Relaxed structures: AlB2N3

Hydrostatic pressure was applied to AlB2N3. The atoms and the lattice relaxed at each pressure.

AlB2N3 (Fmm2), at 0.5 GPa, relaxed in rev-vdW-DF2 (VASP):
{"group": "Fmm2", "cell": {"a": 2.678, "b": 6.65, "c": 14.328}, "sites": [["Al", "4a", 0, 0, 0.6653], ["B", "4a", 0, 0, 0.3405], ["B", "4a", 0, 0, 0.9907], ["N", "4a", 0, 0, 0.2408], ["N", "4a", 0, 0, 0.5395], ["N", "4a", 0, 0, 0.8899]]}

AlB2N3 (Fmm2), at 1 GPa, relaxed in rev-vdW-DF2 (VASP):
{"group": "Fmm2", "cell": {"a": 2.677, "b": 6.557, "c": 14.318}, "sites": [["Al", "4a", 0, 0, 0.3347], ["B", "4a", 0, 0, 0.0093], ["B", "4a", 0, 0, 0.6595], ["N", "4a", 0, 0, 0.1101], ["N", "4a", 0, 0, 0.4605], ["N", "4a", 0, 0, 0.7593]]}

AlB2N3 (Fmm2), at 1.5 GPa, relaxed in rev-vdW-DF2 (VASP):
{"group": "Fmm2", "cell": {"a": 2.677, "b": 6.476, "c": 14.308}, "sites": [["Al", "4a", 0, 0, 0.3347], ["B", "4a", 0, 0, 0.0093], ["B", "4a", 0, 0, 0.6594], ["N", "4a", 0, 0, 0.1101], ["N", "4a", 0, 0, 0.4605], ["N", "4a", 0, 0, 0.7593]]}
